Magnetic moments of Ta2Co21B6 (Fm-3m)

The starting structure is Materials Project mp-1193985.

Method
VASP relaxed the atoms and the lattice in PBE, with PBE PAW potentials (B, Co, Ta_pv), a 520 eV cutoff, Gaussian smearing of 0.1 eV and 5×5×5 k-points along the computed cell's own vectors. The spins are collinear and spin–orbit coupling is left out, so no moment has an orbital part. An atom's moment is the part within a sphere round it, so the atoms' moments needn't add up to the cell's. In a test, such moments on V to Ni lay typically 0.2 to 0.4 μB from measured ordered moments.

Computing times, on virtual CPUs of a shared Intel Xeon server
Method | k-points | Work | Runs | Total CPU time
PBE (VASP) | 5×5×5 | 1 cell of 29 atoms, relaxed | 2 | 84 min
A total includes any relaxation, mostly from another method's geometry, and further runs for band edges, spin states, other properties or references, whose cells and meshes can differ.

The PBE formation energy is against the pure elements, each relaxed by the same method, and has no fitted corrections. In a test on known compounds, such values lay typically 0.05 eV per atom from measured enthalpies, and over 0.18 in one case of ten. It doesn't show whether the crystal is stable against other compounds.

Results
Net spin moment of the 29-atom cell: PBE gives 18.54 μB
Formation energy: PBE gives −0.284 eV/atom
Volume: PBE gives 9.94 Å³ per atom

In PBE the state given has parallel spins, and no gap or one of under 0.1 eV. Its spins started with sizes of 2.5 μB on Co. The crystal was relaxed from a start with parallel spins. No other order was tried, so the true one is left open. The relaxation kept the symmetry of the atoms and their starting spins. Any distortions of under 0.02 Å were then averaged out.

Structure
The crystal is cubic (Fm-3m). Its 29-atom cell in fractional coordinates:
a, b, c = 7.414, 7.414, 7.414 Å; α, β, γ = 60°, 60°, 60°
B 0.7263 0.7263 0.2737
B 0.2737 0.7263 0.2737
B 0.7263 0.2737 0.2737
B 0.2737 0.2737 0.7263
B 0.7263 0.2737 0.7263
B 0.2737 0.7263 0.7263
Co 0 0 0
Co 0.6162 0.6162 0.1513
Co 0.6162 0.1513 0.6162
Co 0.1513 0.6162 0.6162
Co 0.6162 0.6162 0.6162
Co 0.3838 0.3838 0.8487
Co 0.3838 0.8487 0.3838
Co 0.8487 0.3838 0.3838
Co 0.3838 0.3838 0.3838
Co 0 0 0.3385
Co 0.6615 0 0.3385
Co 0 0.6615 0.3385
Co 0.6615 0.3385 0
Co 0 0.3385 0
Co 0 0.3385 0.6615
Co 0.3385 0.6615 0
Co 0.3385 0 0.6615
Co 0.3385 0 0
Co 0 0 0.6615
Co 0 0.6615 0
Co 0.6615 0 0
Ta 0.75 0.75 0.75
Ta 0.25 0.25 0.25

Spin moments in μB, in the same order of atoms:
PBE: −0.06 −0.06 −0.06 −0.06 −0.06 −0.06 1.61 0.49 0.49 0.49 0.49 0.49 0.49 0.49 0.49 1.19 1.19 1.19 1.19 1.19 1.19 1.19 1.19 1.19 1.19 1.19 1.19 −0.22 −0.22